Relaxed structures: Ga5AlAsSb5

In Ga5AlAsSb5, one Ga atom in 20 (site 5 of 5) was replaced by B, Ge or Sn. All runs used one cell of 48 atoms, in which the atoms and the lattice relaxed.

Ga5AlAsSb5 (Pm), relaxed in HSE06:
{"group": "Pm", "cell": {"a": 7.43, "b": 4.289, "c": 10.523, "beta": 90.1}, "sites": [["Al", "1b", 0.1658, 0.5, 0.3287], ["As", "1a", 0.9995, 0, 0.7496], ["Ga", "1a", 0.3199, 0, 0.6714], ["Ga", "1a", 0.6685, 0, 0.3372], ["Ga", "1a", 0.9997, 0, 0.9859], ["Ga", "1b", 0.5004, 0.5, 0.0014], ["Ga", "1b", 0.8451, 0.5, 0.6745], ["Sb", "1a", 0.3314, 0, 0.4177], ["Sb", "1a", 0.6703, 0, 0.084], ["Sb", "1b", 0.1632, 0.5, 0.0759], ["Sb", "1b", 0.4997, 0.5, 0.7515], ["Sb", "1b", 0.8365, 0.5, 0.4222]]}

Ga5AlAsSb5 (Pm), relaxed in B3LYP+SOC:
{"group": "Pm", "cell": {"a": 7.568, "b": 4.373, "c": 10.733, "beta": 90.27}, "sites": [["Al", "1b", 0.1649, 0.5, 0.3298], ["As", "1a", 0.001, 0, 0.7502], ["Ga", "1a", 0.3201, 0, 0.6711], ["Ga", "1a", 0.6682, 0, 0.3363], ["Ga", "1a", 0, 0, 0.9857], ["Ga", "1b", 0.499, 0.5, 0.9997], ["Ga", "1b", 0.8456, 0.5, 0.6757], ["Sb", "1a", 0.3311, 0, 0.4171], ["Sb", "1a", 0.6702, 0, 0.0832], ["Sb", "1b", 0.1636, 0.5, 0.0781], ["Sb", "1b", 0.4997, 0.5, 0.751], ["Sb", "1b", 0.8367, 0.5, 0.4223]]}

B substituting for Ga (site 5 of 5) in Ga5AlAsSb5 (Pm), 1 in 20, relaxed in r2SCAN:
48
Lattice="7.386 -8.5296 0.0139 7.386 8.5296 0.0139 -7.3663 0 10.4289" pbc="T T T"
Ga 11.076 -2.132 0.031
Ga 3.687 2.167 0.043
Ga 11.073 2.098 0.056
Sb 6.206 -6.444 0.747
Sb 6.206 2.179 0.747
Sb 6.168 -2.132 0.796
Sb 6.179 6.397 0.817
Sb 9.795 -4.235 0.944
Sb 2.446 0.007 0.886
Sb 9.795 -0.03 0.944
Sb 9.832 4.258 0.9
Al 6.179 -6.42 3.407
Al 6.179 2.155 3.407
Ga 2.461 -4.264 3.534
Al 6.204 -2.132 3.476
Ga 2.461 -0.001 3.534
Al 6.162 6.397 3.463
Ga 9.812 -0.048 3.616
Ga 2.427 4.313 3.602
Sb 4.958 -4.276 4.351
Sb 1.218 -2.132 4.421
Sb -2.452 0.004 4.374
Sb 4.958 0.011 4.351
Sb 1.215 2.132 4.413
Sb 8.601 2.133 4.427
Sb 4.934 4.261 4.388
Sb 8.581 -2.132 4.706
Ga 1.171 -6.456 7.046
Ga 5.121 -4.205 7.004
Ga 5.121 -0.06 7.004
Ga -2.43 -0.017 7.031
Ga 1.171 2.191 7.046
Ga 4.956 4.282 7.045
Ga 1.127 -2.132 7.059
B 1.159 6.397 7.052
As 7.548 -0.251 7.749
As 0.162 4.516 7.735
As -0.026 -4.283 7.814
Sb 3.693 -2.132 7.84
As -0.026 0.018 7.814
Sb 3.452 6.397 7.787
Sb 3.736 -6.339 7.861
Sb 3.736 2.074 7.861
Ga 7.452 -0.066 10.236
Ga 0.066 4.331 10.222
Ga 0.014 -4.265 10.278
Ga 0.014 0 10.278
Ga -3.706 -2.132 10.411

B substituting for Ga (site 5 of 5) in Ga5AlAsSb5 (Pm), 1 in 20, relaxed in PBEsol:
48
Lattice="7.352 -8.5047 0.0157 7.352 8.5047 0.0157 -7.3299 0 10.3998" pbc="T T T"
Ga 3.669 2.164 0.036
Ga 11.021 2.088 0.052
Sb 6.186 -6.432 0.738
Sb 6.186 2.18 0.738
Sb 6.143 -2.126 0.792
Sb 6.155 6.378 0.82
Sb 2.436 0.01 0.89
Sb 9.788 4.243 0.905
Sb 9.749 -4.219 0.95
Sb 9.749 -0.034 0.95
Al 6.154 -6.404 3.39
Al 6.154 2.152 3.39
Ga 2.445 -4.254 3.527
Al 6.177 -2.126 3.464
Ga 2.445 0.001 3.527
Al 6.132 6.378 3.458
Ga 9.76 -0.05 3.61
Ga 2.408 4.302 3.594
Sb 4.936 -4.267 4.344
Sb 4.936 0.015 4.344
Sb 1.215 -2.126 4.423
Sb -2.444 0.007 4.371
Sb 1.211 2.127 4.418
Sb 8.563 2.125 4.434
Sb 4.908 4.246 4.387
Sb 8.54 -2.126 4.711
Ga 5.111 -4.192 6.99
Ga 5.111 -0.061 6.99
Ga -2.421 -0.019 7.021
Ga 4.931 4.272 7.037
B 1.157 6.378 7.037
Ga 1.156 -6.447 7.051
Ga 1.115 -2.126 7.057
Ga 1.156 2.195 7.051
As 7.53 -0.27 7.719
As 0.178 4.523 7.704
Sb 3.722 -6.314 7.836
As -0.024 -4.275 7.785
Sb 3.679 -2.126 7.81
As -0.024 0.022 7.785
Sb 3.722 2.062 7.836
Sb 3.425 6.378 7.759
Ga 0.016 -4.253 10.24
Ga 7.425 -0.073 10.194
Ga 0.016 0.001 10.24
Ga 0.073 4.325 10.179
Ga -3.69 -2.126 10.373
Ga 3.696 -2.126 10.422

B substituting for Ga (site 5 of 5) in Ga5AlAsSb5 (Pm), 1 in 20, relaxed in HSE06:
48
Lattice="7.3768 -8.5171 0.0101 7.3768 8.5171 0.0101 -7.3627 0 10.4554" pbc="T T T"
Ga 11.06 -2.129 0.029
Ga 3.678 2.166 0.049
Ga 11.055 2.093 0.059
Sb 6.199 -6.437 0.746
Sb 6.199 2.178 0.746
Sb 6.16 -2.129 0.796
Sb 6.17 6.388 0.821
Sb 9.784 -4.226 0.947
Sb 2.445 0.006 0.888
Sb 9.784 -0.033 0.947
Sb 9.821 4.252 0.898
Al 6.164 -6.41 3.405
Al 6.164 2.152 3.405
Ga 2.453 -4.257 3.535
Al 6.194 -2.129 3.478
Ga 2.453 -0.001 3.535
Al 6.147 6.388 3.466
Ga 9.795 -0.052 3.619
Ga 2.418 4.311 3.609
Sb 4.951 -4.269 4.352
Sb 1.209 -2.129 4.423
Sb -2.45 0.006 4.382
Sb 4.951 0.011 4.352
Sb 1.208 2.129 4.411
Sb 8.584 2.129 4.421
Sb 4.927 4.253 4.392
Sb 8.564 -2.129 4.718
Ga 1.177 -6.448 7.043
Ga 5.111 -4.197 7.008
Ga 5.111 -0.062 7.008
Ga -2.434 -0.016 7.04
Ga 1.177 2.189 7.043
Ga 1.128 -2.129 7.06
Ga 4.943 4.275 7.05
B 1.154 6.388 7.062
As -0.029 -4.279 7.843
As 7.539 -0.259 7.77
As -0.029 0.02 7.843
As 0.162 4.517 7.76
Sb 3.438 6.388 7.803
Sb 3.691 -2.129 7.862
Sb 3.736 2.069 7.887
Sb -3.641 2.189 7.877
Ga 0.007 -4.259 10.313
Ga 7.437 -0.069 10.263
Ga 0.007 0.001 10.313
Ga 0.06 4.328 10.253
Ga -3.711 -2.129 10.436

B substituting for Ga (site 5 of 5) in Ga5AlAsSb5 (Pm), 1 in 20, relaxed in B3LYP+SOC:
48
Lattice="7.5128 -8.678 0.0086 7.5128 8.678 0.0086 -7.5006 0 10.6302" pbc="T T T"
Ga 11.265 -2.169 0.014
Ga 11.267 2.135 0.033
Ga 3.754 2.204 0.024
Sb 6.309 -6.558 0.782
Sb 6.272 -2.169 0.831
Sb 6.309 2.219 0.782
Sb 6.28 6.508 0.848
Sb 2.493 0.007 0.896
Sb 10.005 4.332 0.905
Sb 9.967 -4.31 0.951
Sb 9.967 -0.029 0.951
Al 6.277 -6.529 3.477
Al 6.298 -2.169 3.55
Al 6.277 2.19 3.477
Al 6.264 6.508 3.527
Ga 2.498 -4.337 3.589
Ga 2.498 -0.002 3.589
Ga 9.982 -0.045 3.671
Ga 2.469 4.384 3.663
Sb 5.043 -4.349 4.424
Sb -2.488 0.002 4.449
Sb 5.043 0.01 4.424
Sb 1.228 -2.169 4.496
Sb 1.226 2.168 4.484
Sb 8.739 2.171 4.493
Sb 5.025 4.337 4.458
Sb 8.719 -2.169 4.782
Ga 5.198 -4.274 7.127
Ga 5.198 -0.065 7.127
Ga 1.194 -6.57 7.171
Ga 1.141 -2.169 7.19
Ga -2.477 -0.016 7.154
Ga 1.194 2.231 7.171
Ga 5.035 4.355 7.163
B 1.172 6.508 7.179
As 7.672 -0.269 7.896
As 0.159 4.608 7.888
Sb 3.508 6.508 7.924
As -0.034 -4.358 7.978
Sb 3.757 -2.169 7.985
As -0.034 0.019 7.978
Sb 3.809 2.112 8.001
Sb -3.704 2.227 7.993
Ga 7.568 -0.072 10.433
Ga 0.055 4.411 10.424
Ga -0.002 -4.341 10.484
Ga -0.002 0.002 10.484
Ga -3.777 -2.169 10.597

Ge substituting for Ga (site 5 of 5) in Ga5AlAsSb5 (Pm), 1 in 20, relaxed in r2SCAN:
48
Lattice="7.4441 -8.6084 0.0165 7.4441 8.6084 0.0165 -7.4207 0 10.4934" pbc="T T T"
Ga 3.712 -2.152 0.033
Ga 11.161 -2.152 0.039
Ga 11.163 2.144 0.042
Ga 3.719 2.16 0.026
Sb 6.23 -6.457 0.804
Sb 6.231 -2.152 0.811
Sb 6.23 2.153 0.804
Sb 6.228 6.456 0.803
Sb 9.893 -4.299 0.909
Sb 2.456 0.005 0.883
Sb 9.893 -0.005 0.909
Sb 9.9 4.299 0.899
Al 6.225 -6.456 3.466
Ga 2.472 -4.298 3.549
Al 6.203 -2.152 3.479
Ga 2.472 -0.006 3.549
Al 6.225 2.152 3.466
Al 6.23 6.456 3.467
Ga 9.931 0.022 3.579
Ga 2.487 4.282 3.562
Sb 4.982 -4.31 4.397
Sb -2.45 0 4.38
Sb 4.982 0.006 4.397
Sb 1.228 2.142 4.448
Sb 4.994 4.304 4.397
Sb 1.231 -2.152 4.451
Sb 8.681 -2.152 4.451
Sb 8.672 2.162 4.465
Ga -2.357 0.026 7.044
Ga 1.174 -6.422 7.1
Ga 5.065 -4.298 7.063
Ga 1.161 -2.152 7.109
Ga 5.065 -0.006 7.063
Ga 1.174 2.118 7.1
Ga 5.087 4.278 7.06
Ge 1.167 6.456 7.121
As 0.018 -4.297 7.874
Sb -3.666 -2.152 7.886
Sb 3.733 -2.152 7.903
As 0.018 -0.007 7.874
As 7.452 0.046 7.885
Sb 3.738 2.144 7.906
Sb -3.706 2.16 7.889
As 0.008 4.259 7.868
Ga 0.023 -4.305 10.354
Ga 0.023 0 10.354
Ga 7.473 -0.002 10.374
Ga 0.028 4.306 10.358

Ge substituting for Ga (site 5 of 5) in Ga5AlAsSb5 (Pm), 1 in 20, relaxed in PBEsol:
48
Lattice="7.4179 -8.5777 0.0226 7.4179 8.5777 0.0226 -7.3859 0 10.4578" pbc="T T T"
Ga 3.698 -2.144 0.039
Ga 11.12 -2.144 0.049
Ga 3.705 2.155 0.031
Ga 11.123 2.134 0.053
Sb 6.211 -6.436 0.802
Sb 6.211 -2.144 0.809
Sb 6.211 2.147 0.802
Sb 6.206 6.433 0.805
Sb 9.855 -4.283 0.918
Sb 2.447 0.007 0.886
Sb 9.855 -0.006 0.918
Sb 9.864 4.282 0.909
Al 6.207 -6.434 3.456
Ga 2.466 -4.283 3.542
Al 6.183 -2.144 3.469
Ga 2.466 -0.006 3.542
Al 6.207 2.145 3.456
Al 6.213 6.433 3.46
Ga 9.898 0.022 3.578
Ga 2.48 4.267 3.555
Sb 4.966 -4.296 4.39
Sb 1.231 -2.144 4.444
Sb 8.652 -2.144 4.443
Sb -2.439 -0.001 4.369
Sb 4.966 0.007 4.39
Sb 1.226 2.135 4.441
Sb 4.978 4.29 4.391
Sb 8.644 2.154 4.463
Ga 5.055 -4.28 7.046
Ga -2.342 0.026 7.023
Ga 5.055 -0.009 7.046
Ga 5.076 4.262 7.046
Ga 1.177 -6.403 7.084
Ga 1.161 -2.144 7.093
Ga 1.177 2.114 7.084
Ge 1.172 6.433 7.099
As 0.025 -4.284 7.849
As 0.025 -0.005 7.849
As 0.016 4.25 7.844
Sb -3.645 -2.144 7.863
Sb 3.724 -2.144 7.884
As 7.434 0.039 7.866
Sb 3.732 2.134 7.887
Sb -3.686 2.155 7.865
Ga 0.032 -4.29 10.322
Ga 0.032 0.001 10.322
Ga 7.458 -0.006 10.349
Ga 0.041 4.294 10.326

Ge substituting for Ga (site 5 of 5) in Ga5AlAsSb5 (Pm), 1 in 20, relaxed in HSE06:
48
Lattice="7.4339 -8.5978 0.0132 7.4339 8.5978 0.0132 -7.4153 0 10.5132" pbc="T T T"
Ga 3.7 -2.149 0.048
Ga 11.141 -2.149 0.039
Ga 11.145 2.138 0.043
Ga 3.711 2.161 0.03
Sb 6.223 -6.452 0.801
Sb 6.223 -2.149 0.808
Sb 6.223 2.153 0.801
Sb 6.215 6.448 0.812
Sb 9.88 -4.293 0.908
Sb 2.457 0.008 0.89
Sb 9.88 -0.006 0.908
Sb 9.891 4.291 0.903
Al 6.21 -6.45 3.462
Al 6.185 -2.149 3.474
Al 6.21 2.151 3.462
Al 6.214 6.448 3.471
Ga 2.467 -4.294 3.554
Ga 2.467 -0.005 3.554
Ga 9.915 0.022 3.577
Ga 2.481 4.277 3.564
Sb 4.978 -4.306 4.394
Sb 1.224 -2.149 4.448
Sb 8.661 -2.149 4.446
Sb -2.446 0 4.385
Sb 4.978 0.007 4.394
Sb 1.22 2.142 4.444
Sb 4.987 4.299 4.398
Sb 8.654 2.157 4.457
Ga -2.363 0.027 7.048
Ga 1.178 -6.421 7.092
Ga 5.051 -4.286 7.06
Ga 1.158 -2.149 7.103
Ga 5.051 -0.013 7.06
Ga 1.178 2.122 7.092
Ga 5.071 4.272 7.062
Ge 1.171 6.448 7.113
As 0.015 -4.296 7.893
Sb -3.666 -2.149 7.915
Sb 3.726 -2.149 7.918
As 0.015 -0.003 7.893
As 7.443 0.024 7.907
Sb 3.74 2.138 7.922
Sb -3.694 2.161 7.909
As 0.009 4.275 7.894
Ga 0.015 -4.301 10.38
Ga 0.015 0.002 10.38
Ga 7.46 -0.011 10.409
Ga 0.026 4.31 10.395

Sn substituting for Ga (site 5 of 5) in Ga5AlAsSb5 (Pm), 1 in 20, relaxed in r2SCAN:
48
Lattice="7.4689 -8.6306 0.0152 7.4689 8.6306 0.0152 -7.4474 0 10.5253" pbc="T T T"
Ga 3.738 -2.158 0.048
Ga 11.199 -2.158 0.036
Ga 3.735 2.153 0.014
Ga 11.204 2.162 0.029
Sb 6.241 -6.455 0.828
Sb 6.257 -2.158 0.815
Sb 6.241 2.14 0.828
Sb 6.248 6.473 0.802
Sb 9.936 -4.323 0.888
Sb 2.461 0.004 0.883
Sb 9.936 0.008 0.888
Sb 9.93 4.312 0.898
Al 6.243 -6.464 3.49
Al 6.213 -2.158 3.477
Al 6.243 2.149 3.49
Ga 2.508 4.273 3.54
Al 6.255 6.473 3.471
Ga 2.479 -4.308 3.557
Ga 2.479 -0.007 3.557
Ga 9.977 0.042 3.555
Sb 8.721 -2.158 4.341
Sb 4.993 -4.317 4.417
Sb -2.454 -0.001 4.388
Sb 4.993 0.001 4.417
Sb 5.015 4.317 4.403
Sb 1.235 -2.158 4.464
Sb 1.233 2.149 4.461
Sb 8.702 2.167 4.476
Ga 1.175 -6.42 7.121
Ga 5.042 -4.33 7.088
Ga 1.169 -2.158 7.131
Ga -2.331 0.038 7.056
Ga 5.042 0.014 7.088
Ga 1.175 2.105 7.121
Ga 5.138 4.278 7.072
Sn 1.16 6.473 7.154
As 0.034 -4.306 7.898
Sb -3.564 -2.158 7.939
Sb 3.744 -2.158 7.928
As 0.034 -0.009 7.898
As 7.405 0.148 7.948
Sb -3.73 2.142 7.907
Sb 3.739 2.173 7.922
As -0.064 4.167 7.933
Ga 0.024 -4.317 10.385
Ga 0.024 0.002 10.385
Ga 7.479 0.022 10.434
Ga 0.01 4.293 10.419

Sn substituting for Ga (site 5 of 5) in Ga5AlAsSb5 (Pm), 1 in 20, relaxed in PBEsol:
48
Lattice="7.433 -8.6149 0.0124 7.433 8.6149 0.0124 -7.4155 0 10.4942" pbc="T T T"
Ga 11.143 -2.154 0.036
Ga 3.716 2.152 0.018
Ga 11.149 2.156 0.03
Ga 3.712 -2.154 0.059
Sb 6.218 -6.446 0.814
Sb 6.23 -2.154 0.806
Sb 6.218 2.139 0.814
Sb 6.219 6.461 0.799
Sb 9.888 -4.313 0.884
Sb 2.453 0.007 0.888
Sb 9.888 0.005 0.884
Sb 9.886 4.301 0.9
Al 6.21 -6.454 3.469
Al 6.172 -2.154 3.46
Ga 9.926 0.048 3.542
Al 6.21 2.146 3.469
Ga 2.493 4.259 3.53
Al 6.221 6.461 3.458
Ga 2.462 -4.301 3.551
Ga 2.462 -0.006 3.551
Sb 8.679 -2.154 4.313
Sb 4.968 -4.312 4.4
Sb -2.444 -0.001 4.373
Sb 4.968 0.004 4.4
Sb 4.989 4.309 4.386
Sb 1.229 -2.154 4.452
Sb 1.224 2.144 4.45
Sb 8.657 2.164 4.463
Ga -2.334 0.04 7.032
Ga 5.099 4.268 7.044
Ga 1.169 -6.413 7.1
Ga 5.013 -4.312 7.061
Ga 1.155 -2.154 7.105
Ga 5.013 0.005 7.061
Ga 1.169 2.105 7.1
Sn 1.16 6.461 7.112
As 0.028 -4.294 7.867
Sb -3.555 -2.154 7.922
Sb 3.716 -2.154 7.904
As 0.028 -0.013 7.867
As 7.38 0.124 7.917
Sb -3.712 2.144 7.887
Sb 3.721 2.164 7.899
As -0.053 4.184 7.904
Ga 0.02 -4.308 10.348
Ga 0.02 0 10.348
Ga 7.446 0.013 10.401
Ga 0.013 4.294 10.388

Sn substituting for Ga (site 5 of 5) in Ga5AlAsSb5 (Pm), 1 in 20, relaxed in HSE06:
48
Lattice="7.4725 -8.629 0.012 7.4725 8.629 0.012 -7.4555 0 10.5438" pbc="T T T"
Ga 11.204 -2.157 0.031
Ga 3.738 2.155 0.013
Ga 11.211 2.16 0.025
Ga 3.738 -2.157 0.05
Sb 6.245 -6.457 0.828
Sb 6.26 -2.157 0.817
Sb 6.245 2.142 0.828
Sb 6.249 6.472 0.807
Sb 9.941 -4.321 0.886
Sb 2.464 0.005 0.883
Sb 9.941 0.006 0.886
Sb 9.936 4.31 0.895
Al 6.244 -6.465 3.49
Al 6.212 -2.157 3.479
Al 6.244 2.15 3.49
Ga 2.506 4.273 3.542
Al 6.255 6.472 3.475
Ga 2.478 -4.308 3.558
Ga 2.478 -0.006 3.558
Ga 9.979 0.042 3.554
Sb 8.718 -2.157 4.346
Sb 4.995 -4.317 4.417
Sb -2.457 -0.002 4.394
Sb 4.995 0.003 4.417
Sb 5.015 4.316 4.406
Sb 1.231 -2.157 4.466
Sb 1.228 2.149 4.463
Sb 8.701 2.166 4.475
Ga 1.175 -6.423 7.128
Ga 5.042 -4.325 7.09
Ga 1.166 -2.157 7.137
Ga -2.34 0.037 7.064
Ga 5.042 0.011 7.09
Ga 1.175 2.108 7.128
Ga 5.133 4.277 7.076
Sn 1.164 6.472 7.157
As 0.027 -4.306 7.914
Sb 3.742 -2.157 7.939
As 0.027 -0.009 7.914
Sb -3.732 2.144 7.922
Sb 3.74 2.171 7.934
As -0.062 4.181 7.946
Sb -3.575 -2.157 7.955
As 7.411 0.134 7.958
Ga 0.02 -4.316 10.408
Ga 0.02 0.002 10.408
Ga 0.009 4.297 10.442
Ga 7.481 0.017 10.454
